Relaxed structures: Si7C

One point defect at a time was put into Si7C: Si vacancy (next to 1 C); Si-on-C antisite; Cu interstitial. The perfect cell has 32 atoms. Its lattice was held, and the atoms relaxed.

A neutral Si vacancy (next to 1 C) in Si7C (P-43m), 32-atom cell, relaxed in r2SCAN (VASP):
{"group": "R3m", "cell": {"a": 14.621, "c": 8.953}, "sites": [["C", "3a", 0, 0, 0.2951], ["C", "9b", 0.1674, 0.3347, 0.5831], ["Si", "9b", 0.0003, 0.5002, 0.0259], ["Si", "9b", 0.0723, 0.1447, 0.907], ["Si", "9b", 0.0921, 0.1842, 0.654], ["Si", "9b", 0.1471, 0.0736, 0.3281], ["Si", "9b", 0.1692, 0.0846, 0.5846], ["Si", "18c", 0.0852, 0.4152, 0.9158], ["Si", "18c", 0.099, 0.4149, 0.6559]]}

A neutral Si vacancy (next to 1 C) in Si7C (P-43m), 32-atom cell, relaxed in PBEsol (GPAW):
{"group": "R3m", "cell": {"a": 14.616, "c": 8.95}, "sites": [["C", "3a", 0, 0, 0.2937], ["C", "9b", 0.1676, 0.3351, 0.5841], ["Si", "9b", 0.0005, 0.5003, 0.0277], ["Si", "9b", 0.0692, 0.1384, 0.9077], ["Si", "9b", 0.0925, 0.1849, 0.6547], ["Si", "9b", 0.1474, 0.0737, 0.3269], ["Si", "9b", 0.1691, 0.0846, 0.5848], ["Si", "18c", 0.0846, 0.4147, 0.9155], ["Si", "18c", 0.1003, 0.4163, 0.6549]]}

A neutral Si-on-C antisite in Si7C (P-43m), 32-atom cell, relaxed in r2SCAN (VASP):
{"group": "I-43m", "cell": {"a": 10.338}, "sites": [["C", "6b", 0, 0, 0.5], ["Si", "2a", 0, 0, 0], ["Si", "8c", 0.132, 0.132, 0.132], ["Si", "24g", 0.0016, 0.2561, 0.7439], ["Si", "24g", 0.1096, 0.1096, 0.6114]]}

A neutral Si-on-C antisite in Si7C (P-43m), 32-atom cell, relaxed in PBEsol (GPAW):
{"group": "I-43m", "cell": {"a": 10.335}, "sites": [["C", "6b", 0, 0, 0.5], ["Si", "2a", 0, 0, 0], ["Si", "8c", 0.1324, 0.1324, 0.1324], ["Si", "24g", 0.0022, 0.2565, 0.7435], ["Si", "24g", 0.109, 0.109, 0.611]]}

A neutral Cu interstitial in Si7C (P-43m), 32-atom cell, relaxed in r2SCAN (VASP):
{"group": "I-43m", "cell": {"a": 10.338}, "sites": [["C", "8c", 0.2469, 0.2469, 0.2469], ["Cu", "2a", 0, 0, 0], ["Si", "8c", 0.1414, 0.1414, 0.8586], ["Si", "12d", 0, 0.25, 0.5], ["Si", "12e", 0, 0, 0.2484], ["Si", "24g", 0.1366, 0.1366, 0.3616]]}

A neutral Cu interstitial in Si7C (P-43m), 32-atom cell, relaxed in PBEsol (GPAW):
{"group": "I-43m", "cell": {"a": 10.335}, "sites": [["C", "8c", 0.2457, 0.2457, 0.2457], ["Cu", "2a", 0, 0, 0], ["Si", "8c", 0.1433, 0.1433, 0.8567], ["Si", "12d", 0, 0.25, 0.5], ["Si", "12e", 0, 0, 0.2465], ["Si", "24g", 0.1364, 0.1364, 0.3605]]}
